C23H12F3NO6Se4 (P-1)

This crystal was modelled from C23H12F3NO6S4 (P-1) by replacing S by Se. The last rVV10 run on this cell left a force of 0.10 eV/Å, so it isn't at rest in the electronic state that this run found.

How was it computed?
The geometry is from rVV10 (our DFT code, 420 eV cutoff) under symmetry constraints. Single-point runs followed with the hybrid HSE06+D3(BJ) (our DFT code).

Computing times, on virtual CPUs of a shared AMD EPYC server
Method | k-points | One run
rVV10 (our DFT code) | 3×3×1 | 74 s on 4 CPUs
r2SCAN+D3(BJ) (VASP) | 3×3×1 | not given
MS-B86bl (VASP) | 3×3×1 | not given
DSH (VASP) | 2×2×1 | not given
HSE06+D3(BJ) (our DFT code) | 2×2×1 | 79 s on 6 CPUs
One run is the wall time to compute the 98-atom cell from scratch, at fixed geometry with those k-points, plus any analysis of its bands, orbitals and charges, which differs between methods. One run of DSH (VASP) leaves out the run for its permittivity. Semilocal runs correct the energies, forces and stresses of HSE06+D3(BJ) (our DFT code) for a coarse k-mesh, and a single run's time leaves them out.

The formation energy's elemental references include diamond-cubic C. The HSE06+D3(BJ) k-mesh is coarse, which can put its gap about 0.05 eV off.

Where are the atoms?
The crystal is triclinic (P-1). Its primitive cell in extended XYZ format, in Å:
98
Lattice="8.0468 -0.0361 -0.0862 1.9985 7.8707 0.2251 3.5557 1.0911 17.8934" pbc="T T T"
H 5.569 4.969 10.506
H 8.032 3.957 7.526
H 5.843 3.635 11.685
H 7.758 5.291 6.347
H 6.487 5.278 12.027
H 7.114 3.647 6.006
H 8.985 1.701 10.564
H 4.616 7.225 7.468
H 9.139 3.173 9.559
H 4.461 5.753 8.473
H 7.511 2.65 10.15
H 6.09 6.276 7.883
H 4.663 7.696 2.667
H 8.938 1.229 15.366
H 8.488 5.791 0.559
H 5.113 3.135 17.473
H 7.733 0.512 6.361
H 5.868 8.414 11.671
H 6.523 1.495 8.271
H 7.078 7.431 9.761
H 2.923 1.692 5.893
H 10.678 7.233 12.139
H 4.152 0.79 3.964
H 9.449 8.136 14.068
C 10.984 4.937 13.93
C 2.617 3.989 4.103
C 9.875 4.368 13.402
C 3.726 4.557 4.63
C 8.94 5.664 15.681
C 4.661 3.262 2.351
C 4.315 4.813 13.49
C 9.286 4.112 4.542
C 5.675 4.712 11.563
C 7.926 4.214 6.47
C 9.886 3.477 12.212
C 3.715 5.449 5.82
C 8.581 2.698 10.374
C 5.02 6.227 7.658
C 8.208 6.228 16.662
C 5.393 2.698 1.37
C 3.791 6.561 1.026
C 9.809 2.364 17.007
C 3.75 7.317 2.212
C 9.851 1.608 15.821
C 2.5 7.52 2.79
C 11.101 1.405 15.243
C 9.376 6.965 2.141
C 4.225 1.961 15.892
C 9.403 6.218 0.971
C 4.198 2.708 17.062
C 2.607 6.033 0.458
C 10.994 2.892 17.574
C 8.195 0.351 3.712
C 5.406 8.575 14.32
C 8.226 7.33 2.998
C 5.375 1.595 15.035
C 6.042 0.635 5.012
C 7.559 8.29 13.02
C 6.695 0.8 6.246
C 6.906 8.125 11.786
C 6.004 1.345 7.327
C 7.597 7.581 10.706
C 4.654 1.693 7.204
C 8.946 7.233 10.828
C 3.982 1.458 5.998
C 9.619 7.468 12.035
C 4.671 0.941 4.903
C 8.93 7.985 13.13
C 3.905 2.257 8.373
C 9.696 6.669 9.659
N 8.778 8.032 4.119
N 4.823 0.893 13.914
O 5.252 4.483 14.21
O 8.349 4.442 3.822
O 4.399 5.061 12.174
O 9.202 3.865 5.858
O 10.814 2.756 11.883
O 2.787 6.17 6.149
O 8.691 3.541 11.56
O 4.91 5.385 6.473
O 8.914 1.035 4.426
O 4.687 7.891 13.606
O 7.038 7.107 2.808
O 6.563 1.819 15.225
F 4.739 2.754 9.339
F 8.862 6.172 8.693
F 3.061 3.276 8.017
F 10.54 5.65 10.015
F 3.11 1.308 8.99
F 10.491 7.618 9.043
Se 10.856 5.914 15.563
Se 2.745 3.012 2.47
Se 8.193 4.56 14.284
Se 5.408 4.366 3.748
Se 5.464 6.156 0.191
Se 8.137 2.77 17.842
Se 6.294 6.004 16.804
Se 7.307 2.922 1.229

What is known of its stability?
At 0 K, rVV10 finds no imaginary vibration at the zone centre.

What does the calculation predict?
Band gap (eV): rVV10 gives 0.96, HSE06+D3(BJ) gives 1.81
Formation energy (eV/atom): rVV10 gives −0.324
Volume per atom (Å³): rVV10 gives 11.58
Bulk modulus (GPa): rVV10 gives 14

In rVV10 the gap is indirect; the valence edge is mainly Se p and C p; the conduction edge is mainly C p and O p. The hybrid DSH in the program VASP disagrees on the band gap, giving 2.88 eV. The machine-learned potential SevenNet-0+D3(BJ) has no result, as it relaxes the parent to another structure.